Crystal record: Mn3Co4Pb (P4/mmm)

Mn3Co4Pb was built from Mn3Co4Ge (I4/mmm) by rearranging the Mn and Ge atoms into a pattern of space group P4/mmm, then replacing Ge by Pb.

Method
The geometry is from r2SCAN (VASP, 500 eV cutoff) under symmetry constraints. Values from PBEsol (VASP) and the machine-learned potential SevenNet-l3i5 follow a separate relaxation.

Computing times, on virtual CPUs of a shared Intel Xeon server
Method | k-points | One run
r2SCAN (VASP) | 7×7×13 | not given
r2SCAN (GPAW) | 7×7×13 | 7.9 min on 8 CPUs
PBEsol (VASP) | 7×7×13 | not given
SevenNet-l3i5 | n/a | under 1 s on 1 CPU
PBEsol+DMFT (w2dynamics) | 14×8×8 | not given
One run is the wall time to compute the 8-atom cell from scratch, at fixed geometry with those k-points, plus any analysis of its bands, orbitals and charges, which differs between methods. DMFT's k-points and times are for primitive cells, which can have fewer atoms, and one run covers its bands and all the iterations of its loop.

r2SCAN tends to overstate a metal's moments. The formation energy's elemental references include antiferromagnetic fcc Mn. The density of states is a broadened average over interpolated bands, and can be 20% or more from the value at the Fermi level itself. The spins were started parallel, and another order may lie lower.

Properties
Property | Method and value
Formation energy (eV/atom) | r2SCAN gives 0.069, PBEsol gives 0.188, SevenNet-l3i5 gives 0.180
Spin moment per atom (μB) | r2SCAN gives 1.77, PBEsol gives 1.63
Volume per atom (Å³) | r2SCAN gives 12.92, PBEsol gives 12.38, SevenNet-l3i5 gives 13.30
Bulk modulus (GPa) | SevenNet-l3i5 gives 130
Density of states at E_F (states/eV per atom) | r2SCAN gives 0.98, PBEsol gives 0.72

It has no band gap in r2SCAN, and the states at the Fermi level are mainly Co d and Mn d. Dynamical mean-field theory (PBEsol+DMFT in w2dynamics; U = 7.3 eV and J = 0.88 eV on Co d; U = 6 eV and J = 0.76 eV on Mn d) describes the paramagnet at 600 K. Such results depend on U and J. The paramagnet is a bad metal, in which d electrons of Mn scatter too strongly to form quasiparticles, so it has no mass enhancement. It has unscreened d moments of up to 3.5 μB.

Stability
At 0 K, SevenNet-l3i5 finds it unstable, with imaginary vibration in a supercell of 16 atoms (down to 43i cm⁻¹). In r2SCAN it is unstable against its elements.

Structure
The crystal is tetragonal (P4/mmm). Its primitive cell in extended XYZ format, in Å:
8
Lattice="4.1478 -4.1478 0 0 0 -5.8659 2.124 2.124 0" pbc="T T T"
Mn 0 0 0
Mn 2.074 -2.074 0
Mn 0 0 -2.933
Pb 2.074 -2.074 -2.933
Co 2.04 0.084 -4.482
Co 4.231 -2.107 -4.482
Co 2.04 0.084 -1.384
Co 4.231 -2.107 -1.384